Relaxed structures: SiC

The amount of N in SiC was varied, by putting it in place of one C atom in cells of 36, 16 and 8 atoms. In each cell the atoms and the lattice relaxed.

N substituting for C in SiC (P63mc), 5.56% N, relaxed in r2SCAN (VASP):
{"group": "R3m", "cell": {"a": 9.227, "c": 15.073}, "sites": [["C", "3a", 0, 0, 0.5141], ["C", "3a", 0, 0, 0.8475], ["C", "9b", 0.2209, 0.1104, 0.3465], ["C", "9b", 0.2217, 0.1108, 0.0152], ["C", "9b", 0.222, 0.111, 0.6808], ["C", "18c", 0.0007, 0.3348, 0.8473], ["N", "3a", 0, 0, 0.1802], ["Si", "3a", 0, 0, 0.0541], ["Si", "3a", 0, 0, 0.3892], ["Si", "3a", 0, 0, 0.7221], ["Si", "9b", 0.2205, 0.441, 0.8888], ["Si", "9b", 0.2214, 0.1107, 0.889], ["Si", "9b", 0.2217, 0.1109, 0.5556], ["Si", "18c", 0.0002, 0.3342, 0.0552]]}

N substituting for C in SiC (P63mc), 5.56% N, relaxed in PBEsol (GPAW):
{"group": "R3m", "cell": {"a": 9.251, "c": 15.102}, "sites": [["C", "3a", 0, 0, 0.5141], ["C", "3a", 0, 0, 0.8475], ["C", "9b", 0.2209, 0.1104, 0.3465], ["C", "9b", 0.2217, 0.1109, 0.0152], ["C", "9b", 0.222, 0.111, 0.6808], ["C", "18c", 0.0006, 0.3347, 0.8473], ["N", "3a", 0, 0, 0.1802], ["Si", "3a", 0, 0, 0.0541], ["Si", "3a", 0, 0, 0.3893], ["Si", "3a", 0, 0, 0.7221], ["Si", "9b", 0.2206, 0.4412, 0.8888], ["Si", "9b", 0.2215, 0.1107, 0.889], ["Si", "9b", 0.2217, 0.1108, 0.5556], ["Si", "18c", 0.0002, 0.3342, 0.0552]]}

N substituting for C in SiC (P63mc), 12.5% N, relaxed in r2SCAN (VASP):
16
Lattice="-3.0593 0.0008 -5.0423 3.0593 0.0008 -5.0423 3.0593 -5.3054 0.0009" pbc="T T T"
C 1.527 -4.417 -8.189
C 0 -1.779 -8.216
Si 3.059 -3.538 -7.567
Si 1.521 -0.886 -7.566
C 0 -3.522 -5.678
N 3.059 -3.531 -5.693
C -1.519 -0.886 -5.684
C 1.519 -0.886 -5.684
Si 1.487 -4.444 -5.022
Si 4.631 -4.444 -5.022
Si 0 -1.766 -5.033
Si 3.059 -1.721 -5.036
C 1.532 -4.418 -3.146
C 0 -1.773 -3.139
Si 3.059 -3.532 -2.514
Si 1.538 -0.887 -2.524

N substituting for C in SiC (P63mc), 12.5% N, relaxed in PBEsol (GPAW):
16
Lattice="-3.0695 0.0008 -5.0505 3.0695 0.0008 -5.0505 3.0695 -5.317 0.0008" pbc="T T T"
C 1.532 -4.426 -8.203
C 0 -1.781 -8.228
Si 3.07 -3.546 -7.583
Si 1.527 -0.888 -7.579
C 0 -3.532 -5.686
N 3.07 -3.541 -5.698
C -1.524 -0.888 -5.692
C 1.524 -0.888 -5.692
Si 1.499 -4.45 -5.033
Si 4.64 -4.45 -5.033
Si 0 -1.771 -5.039
Si 3.07 -1.73 -5.046
C 1.538 -4.427 -3.152
C 0 -1.777 -3.142
Si 3.07 -3.54 -2.518
Si 1.542 -0.889 -2.528

N substituting for C in SiC (P63mc), 25% N, relaxed in r2SCAN (VASP):
8
Lattice="3.0448 0 0 -1.5224 2.6368 0 0 0 10.1084" pbc="T T T"
Si 1.522 0.879 0.008
C 1.522 0.879 1.93
Si 0 1.758 2.513
N 0 1.758 4.348
Si 1.522 0.879 5.095
C 1.522 0.879 6.924
Si 0 1.758 7.596
C 0 1.758 9.492

N substituting for C in SiC (P63mc), 25% N, relaxed in PBEsol (GPAW):
8
Lattice="3.0556 0 0 -1.5278 2.6463 0 0 0 10.1111" pbc="T T T"
Si 1.528 0.882 0.01
C 1.528 0.882 1.935
Si 0 1.764 2.514
N 0 1.764 4.361
Si 1.528 0.882 5.087
C 1.528 0.882 6.919
Si 0 1.764 7.597
C 0 1.764 9.493
